Relaxed structures: SiO2

In SiO2, one O atom in 32 (site 3 of 8) was replaced by H, C or Br. All runs used one cell of 48 atoms, in which the atoms and the lattice relaxed.

H substituting for O (site 3 of 8) in SiO2 (P1), 1 in 32, spin-polarized, relaxed in PBEsol:
48
Lattice="6.6326 -6.9052 -0.6103 -6.2532 -3.5012 6.3583 -7.1827 -3.3672 -5.5127" pbc="T T T"
O -1.173 -8.669 -5.487
Si -5.019 -4.873 -4.771
Si -0.841 -7.36 -4.6
O -6.254 -3.857 -4.492
O -2.189 -6.876 -3.853
O 0.324 -7.671 -3.495
O -4.147 -5.13 -3.405
O -7.191 -7.075 -3.259
O -4.624 -7.719 -3.22
Si -3.494 -6.57 -2.955
O -9.09 -5.227 -2.871
Si -8.537 -6.717 -2.451
O 1.947 -6.723 -1.583
O -3.06 -6.52 -1.402
O -8.209 -6.769 -0.871
Si 6.346 -6.798 -0.493
O 5.02 -7.731 -0.391
O 0.21 -7.977 -0.082
Si 1.439 -6.912 -0.06
Si -3.447 -6.794 0.147
O -4.57 -7.969 0.213
O 1.573 -2.958 0.272
O -1.756 -9.774 0.387
O -10.301 -7.738 0.451
Si -8.931 -6.858 0.58
O 0.893 -5.516 0.554
O -3.265 -2.919 0.662
O -6.552 -9.649 0.796
O 2.698 -7.404 0.848
O -4.077 -5.451 0.808
Si -1.008 -8.411 0.899
O -2.105 -7.216 0.968
O -9.283 -5.356 1.087
Si -2.674 -1.501 1.238
Si -5.759 -8.285 1.303
Si 1.244 -4.156 1.343
Si -2.171 -11.016 1.377
H -7.978 -7.481 1.537
Si -3.744 -4.127 1.666
O -3.376 -10.619 2.364
O -0.355 -8.772 2.359
O -5.035 -3.647 2.51
Si 0.248 -10.254 2.735
O -2.518 -4.432 2.696
O -5.084 -8.66 2.767
O -7.499 -4.466 2.909
Si -4.674 -10.182 3.207
O -6.072 -3.383 4.925

C substituting for O (site 3 of 8) in SiO2 (P1), 1 in 32, spin-polarized, relaxed in PBEsol:
48
Lattice="6.5861 -6.9845 -0.4936 -6.0919 -3.543 6.3779 -7.1654 -3.3328 -5.6526" pbc="T T T"
O -1.221 -8.884 -5.357
Si -4.866 -4.921 -4.86
O -6.127 -3.904 -4.751
Si -0.875 -7.539 -4.54
O -2.211 -6.968 -3.832
O -7.171 -6.975 -3.451
O 0.264 -7.786 -3.391
O -4.129 -5.174 -3.412
O -4.658 -7.755 -3.208
O -9.067 -5.135 -3.1
Si -3.511 -6.625 -2.935
Si -8.505 -6.601 -2.63
O 1.882 -6.687 -1.556
O -3.106 -6.596 -1.372
O -8.18 -6.54 -1.06
Si 6.362 -6.945 -0.415
O 0.226 -8.022 -0.024
Si 1.437 -6.941 -0.025
O -1.512 -0.952 0.084
Si -3.461 -6.859 0.189
O -4.612 -8 0.294
O 1.746 -3.053 0.308
O -1.661 -9.882 0.454
O -9.876 -7.853 0.476
Si -8.643 -6.784 0.474
O 0.902 -5.567 0.646
O -3.227 -2.956 0.596
O -6.363 -9.959 0.803
O 2.739 -7.454 0.799
O -4.033 -5.492 0.85
Si -0.981 -8.48 0.957
O -2.119 -7.321 0.988
O -9.157 -5.387 1.126
Si -2.626 -1.521 1.114
Si -5.772 -8.508 1.316
C -7.177 -7.38 1.345
Si 1.277 -4.192 1.396
Si -2.106 -11.084 1.48
Si -3.702 -4.128 1.644
O -3.345 -10.617 2.386
O -0.337 -8.795 2.434
O -4.996 -3.602 2.451
O -2.487 -4.383 2.702
Si 0.282 -10.264 2.845
O -5.143 -8.762 2.811
O -7.432 -4.408 2.97
Si -4.632 -10.249 3.271
O 0.678 -10.261 4.409

Br substituting for O (site 3 of 8) in SiO2 (P1), 1 in 32, spin-polarized, relaxed in PBEsol:
48
Lattice="6.4499 -6.9698 -0.4509 -5.9778 -3.5689 6.1885 -7.2478 -3.4975 -5.7771" pbc="T T T"
Si -0.948 -10.287 -6.188
Si -4.907 -5.008 -5.039
O -6.177 -4 -4.913
Si -1.089 -7.623 -4.523
O -2.496 -7.377 -3.799
O -4.281 -5.376 -3.567
O -5.022 -7.915 -3.488
O 0.051 -7.965 -3.409
O -9.124 -5.309 -3.27
Si 1.492 -7.232 -3.202
Si -3.838 -6.876 -3.062
O 1.911 -7.268 -1.646
O -7.973 -6.999 -1.528
O -3.563 -6.886 -1.478
O 4.936 -7.66 -0.324
Si 1.336 -7.037 -0.143
O -0.024 -7.919 -0.014
Si -8.316 -7.098 0.068
Si -3.765 -6.816 0.118
O 0.995 -5.476 0.137
O 1.821 -2.94 0.116
O -9.759 -7.869 0.225
O -1.87 -9.905 0.422
O -3.087 -2.84 0.417
O -5.102 -7.665 0.485
O -4.076 -5.293 0.547
O -7.207 -12.378 0.59
Si 3.859 -8.393 0.632
O -8.394 -5.549 0.585
O -6.609 -9.815 0.895
Si -1.245 -8.467 0.912
O 2.542 -7.464 0.868
O -2.445 -7.372 0.89
Si 1.205 -4.153 1.039
Si -2.011 -11.335 1.224
Si -3.704 -3.991 1.409
Si -5.781 -8.6 1.605
O -0.214 -3.68 1.644
O -3.402 -11.525 2.034
O -4.997 -3.347 2.132
O -0.591 -8.754 2.392
O -4.585 -9.243 2.51
O -2.586 -4.361 2.539
Si 0.199 -10.167 2.688
O -7.275 -4.417 2.795
Si -1.327 -3.342 2.767
Br -7.041 -7.554 3.09
O 0.718 -10.226 4.211
